Crystal record: Co3Au3Ag2 (Pm)

This crystal was derived from Co3Au3In2 (Pm; itself made from Au3In by substitution) by replacing In by Ag.

The DFT code relaxed the cell in PBEsol, with the DFT code's soft PAW datasets, plane waves to 420 eV, Gaussian smearing of 0.1 eV. That geometry also served for the hybrid HSE06. A copy was also relaxed with the machine-learned potential MACE-MPA-0.

Computing times, on virtual CPUs of a shared AMD EPYC server
Method | k-points | One run
PBEsol | 7×6×3 | 3.4 min on 8 CPUs
r2SCAN | 7×6×3 | 2.5 min on 16 CPUs
HSE06 | 7×6×3 | 20 min on 16 CPUs
MACE-MPA-0 | n/a | under 1 s on 1 CPU
PBEsol+DMFT (w2dynamics) | 8×8×6 | not given
One run is the wall time to compute the 16-atom cell from scratch, at fixed geometry with those k-points, plus any analysis of its bands, orbitals and charges, which differs between methods. DMFT's k-points and times are for primitive cells, which can have fewer atoms, and one run covers its bands and all the iterations of its loop.

HSE06 tends to make a metal's bands too wide and its moments too large, so a GGA is often nearer to measurement. The density of states is a broadened average over interpolated bands, and can be 20% or more from the value at the Fermi level itself. Bulk Co3Au3Ag2 was computed with one antiparallel order, which can lower its symmetry. At its relaxed geometry under PBEsol, the parallel order ends within 15 meV per magnetic atom, so the true order is left open.

The crystal is monoclinic (Pm). Its 16-atom cell in extended XYZ format, in Å:
16
Lattice="0 -4.4746 0 -4.8122 0 0.1217 0.2781 0 -10.9822" pbc="T T T"
Co -1.429 -2.237 -0.04
Co -3.911 -2.237 -9.617
Co -0.67 0 -6.717
Co -1.29 -2.237 -5.531
Co -4.05 -2.237 -4.126
Co -0.809 0 -1.226
Ag -1.439 -2.237 -8.26
Ag -2.878 0 -10.85
Ag -1.578 -2.237 -2.769
Ag -3.017 0 -5.359
Au -2.999 0 -8.104
Au -0.512 0 -9.576
Au -3.881 -2.237 -6.753
Au -3.138 0 -2.612
Au -0.651 0 -4.085
Au -4.02 -2.237 -1.262

Property | Method and value
Formation energy (eV/atom) | PBEsol gives 0.308, MACE-MPA-0 gives 0.292
Volume per atom (Å³) | PBEsol gives 14.77, MACE-MPA-0 gives 15.79
Density of states within 0.4 eV of E_F (states/eV per atom) | PBEsol gives 1.10, HSE06 gives 0.29

It has no band gap in PBEsol, and the states at the Fermi level are mainly Co d. It has none in HSE06 either. Dynamical mean-field theory (PBEsol+DMFT in w2dynamics; U = 7.3 eV and J = 0.88 eV on Co d) describes the paramagnet at 600 K. Such results depend on U and J. The paramagnet is a metal whose quasiparticles are damped, so its mass enhancement is rough. It has a mass enhancement of 7.7 and unscreened d moments of up to 1.7 μB.

At 0 K, MACE-MPA-0 finds almost no stiffness against one strain. In PBEsol it is unstable against its elements.